Crystal record: MnCoZn2 (I4/mmm)

The starting structure is a calculated one from the Alexandria database (agm003192051).

How was it computed?
Structure relaxed by PBEsol in the program VASP. Also run on that structure: the hybrid HSE06 (our DFT code).

Computing times, on virtual CPUs of a shared AMD EPYC server
Method | k-points | One run
PBEsol (VASP) | 14×14×14 | not given
mBEEF (VASP) | 14×14×14 | not given
r2SCAN (our DFT code) | 14×14×14 | 71 s on 1 CPU
HSE06 (our DFT code) | 11×11×11 | 30 s on 16 CPUs
PBEsol+DMFT (w2dynamics) | 18×18×18 | not given
One run is the wall time to compute the 4-atom cell from scratch, at fixed geometry with those k-points, plus any analysis of its bands, orbitals and charges, which differs between methods. DMFT's k-points and times are for primitive cells, which can have fewer atoms, and one run covers its bands and all the iterations of its loop.

The formation energy's elemental references include antiferromagnetic fcc Mn. The anisotropy is the energy with the spins across an axis, as a mean over such directions, less that with them along it. Here that axis is the crystal's main axis of symmetry. It is the spin-orbit part alone, with no dipolar or shape energy, for a perfectly ordered crystal at 0 K, from the magnetic force theorem on a finer k-mesh than the one listed (in the first method, 24×24×24). In tests on 17 metals, PBEsol gave the measured sign for 16, but came within a factor of two for only 10. HSE06 tends to make a metal's bands too wide and its moments too large, so a GGA is often nearer to measurement. Bulk MnCoZn2 was computed with parallel spins. At its relaxed geometry under PBEsol, one antiparallel start ends about 80 meV per magnetic atom higher, and no other order was tried.

Where are the atoms?
data_MnCoZn2
_symmetry_space_group_name_H-M 'I4/mmm'
_symmetry_Int_Tables_number 139
_cell_length_a 3.637
_cell_length_b 3.637
_cell_length_c 7.406
_cell_angle_alpha 90
_cell_angle_beta 90
_cell_angle_gamma 90
loop_
_atom_site_label
_atom_site_fract_x
_atom_site_fract_y
_atom_site_fract_z
Mn1 0 0 0
Co1 0 0 0.5
Zn1 0 0.5 0.25

What is known of its stability?
At 0 K, PBEsol finds no imaginary vibration at the zone centre, though r2SCAN in our DFT code finds it unstable against strain.

What does the calculation predict?
Property | Method and value
Formation energy (eV/atom) | PBEsol gives −0.031
Spin moment per atom (μB) | PBEsol gives 1.10, HSE06 gives 1.32
Volume per atom (Å³) | PBEsol gives 12.25
Magnetocrystalline anisotropy (positive for an easy axis), in meV/atom | PBEsol gives 0.091

It has no band gap in PBEsol, and the states at the Fermi level are mainly Co d and Mn d. It has none in HSE06 either. In our DFT code, PBEsol gives a magnetocrystalline anisotropy (positive for an easy axis) of 0.065 meV/atom. r2SCAN in our DFT code disagrees on the magnetocrystalline anisotropy (positive for an easy axis), giving −0.005 meV/atom. Dynamical mean-field theory (PBEsol+DMFT in w2dynamics; U = 7.3 eV and J = 0.88 eV on Co d; U = 6 eV and J = 0.76 eV on Mn d) describes the paramagnet at 600 K. Such results depend on U and J. The paramagnet is a bad metal, in which d electrons of Mn scatter too strongly to form quasiparticles, so it has no mass enhancement. It has unscreened d moments of up to 3.2 μB.